Crystal record: BaCdF2Cl2 (R-3m)

This crystal was derived from BaSrF2Cl2 (R-3m; itself made from SrF2 by substitution) by replacing Sr by Ca, then replacing Ca by Cd.

Structure relaxed by PBE in the program VASP. Also run on that structure: the hybrid HSE06@PBE (GPAW) and SCAN (GPAW). Relaxed separately: the machine-learned potential PET-MAD-S 1.6.

Computing times, on virtual CPUs of a shared server
Method | k-points | One run
PBE (VASP) | 7×7×7 | not given
SCAN (GPAW) | 7×7×7 | 18 min on 2 CPUs
HSE06@PBE (GPAW) | 4×4×4 | 13 min on 2 CPUs
PET-MAD-S 1.6 | n/a | under 1 s on 1 CPU
One run is the wall time to compute the 6-atom cell from scratch, at fixed geometry with those k-points, plus any analysis of its bands, orbitals and charges, which differs between methods.

A machine-learned potential finds that this structure, once disturbed, distorts and gains at least 314 meV per atom.

The crystal is trigonal (R-3m). Its primitive cell in extended XYZ format, in Å:
6
Lattice="-4.2472 0 0 2.1236 -3.6782 0 2.1236 1.2261 9.0794" pbc="T T T"
F -2.124 -1.226 0.651
F 2.124 -1.226 8.428
Cl 0 0 2.843
Cl 0 -2.452 6.236
Cd 0 0 0
Ba 2.124 -1.226 4.54

Ba has 6 Cl at 2.98 Å; Cd has 2 Cl at 2.84 and 6 F at 2.54 Å.

Property | Method and value
Band gap (eV) | PBE gives 2.65, HSE06@PBE gives 4.60, SCAN gives 3.19
Formation energy (eV/atom) | PBE gives −2.068, PET-MAD-S 1.6 gives −2.367
Volume per atom (Å³) | PBE gives 23.64, PET-MAD-S 1.6 gives 22.59
Harmonic-mean electron mass (m_e) | PBE gives 0.450

In PBE the gap is indirect; the valence edge is mainly F p; the conduction edge is mainly Cd s.

At 0 K, PET-MAD-S 1.6 finds it unstable against strain.